InMnNb2O8 (C2/c)

The starting structure is that of CuInW2O8 (C2/c), with Cu replaced by Mn, and W replaced by Nb.

VASP relaxed the atoms and the lattice in PBE+U, with PBE PAW potentials (O, Mn_pv, Nb_pv, In_d), a 520 eV cutoff, Gaussian smearing of 0.05 eV, U = 3.9 eV on Mn d and 3×3×5 k-points along the computed cell's own vectors. r2SCAN was run once at that geometry, with no U, from the same starting spins. The spins are collinear and spin–orbit coupling is left out, so no moment has an orbital part. An atom's moment is the part within a sphere round it, so the atoms' moments needn't add up to the cell's. In a test, such moments on V to Ni lay typically 0.2 to 0.4 μB from measured ordered moments. In a test, a search of spin orders like the one below ended with antiparallel spins for three in four known antiferromagnets, and with parallel ones for seven in eight ferromagnets.

Computing times, on virtual CPUs of a shared Intel Xeon server
Method | k-points | Work | Runs | Total CPU time
PBE+U (VASP) | 3×3×5 | 1 cell of 24 atoms, relaxed | 3 | 69 min
r2SCAN (VASP) | 3×3×5 | 1 cell of 24 atoms, fixed geometry | 1 | 51 min
A total includes any relaxation, mostly from another method's geometry, and further runs for band edges, spin states, other properties or references, whose cells and meshes can differ.

The PBE+U formation energy is against the pure elements, each relaxed by the same method but with no U on Mn. It includes the fitted corrections of Wang et al. (2021) that the Materials Project uses: −0.687 eV for each O and −1.668 eV for each Mn. In a test on known compounds, such values lay typically 0.05 eV per atom from measured enthalpies, and over 0.18 in one case of ten. It doesn't show whether the crystal is stable against other compounds.

The crystal is monoclinic, C2/c (No. 15), with a = 9.637 Å, b = 11.702 Å, c = 5.128 Å, β = 91.6°. These and the sites are of the conventional cell, and the computed one has 24 atoms.

Element | Site | Position | Spin moment in PBE+U (μB) | Spin moment in r2SCAN (μB)
O | 8f | 0.1233, 0.1924, 0.5992 | 0.00 | 0.01
O | 8f | 0.1368, 0.5583, 0.0730 | 0.00 | 0.01
O | 8f | 0.1097, 0.3139, 0.0690 | −0.04 | −0.02
O | 8f | 0.1454, 0.0496, 0.0607 | 0.00 | 0.00
Mn | 4e | 0, 0.6705, 1/4 | 3.87 | 3.73
Nb | 8f | 0.2418, 0.4121, 0.2567 | 0.05 | 0.07
In | 4e | 0, 0.1571, 1/4 | 0.01 | 0.01

Property | Method and value
Net spin moment of the 24-atom cell | PBE+U gives 8.00 μB, r2SCAN gives 7.99 μB
Formation energy | PBE+U gives −2.606 eV/atom
Volume | PBE+U gives 12.04 Å³ per atom

In PBE+U the state given has parallel spins, and a gap at the computed k-points. Its spins started with sizes of 5 μB on Mn and 0.6 μB on Nb. The crystal was first relaxed from a start with parallel spins, and one other pattern of signs was then tried at that geometry. The first state is the one given. The other had antiparallel spins that cancel, and lay 2 meV per atom of Mn above it. So small a difference leaves the true order open. The relaxation kept the symmetry of the atoms and their starting spins. Any distortions of under 0.02 Å were then averaged out.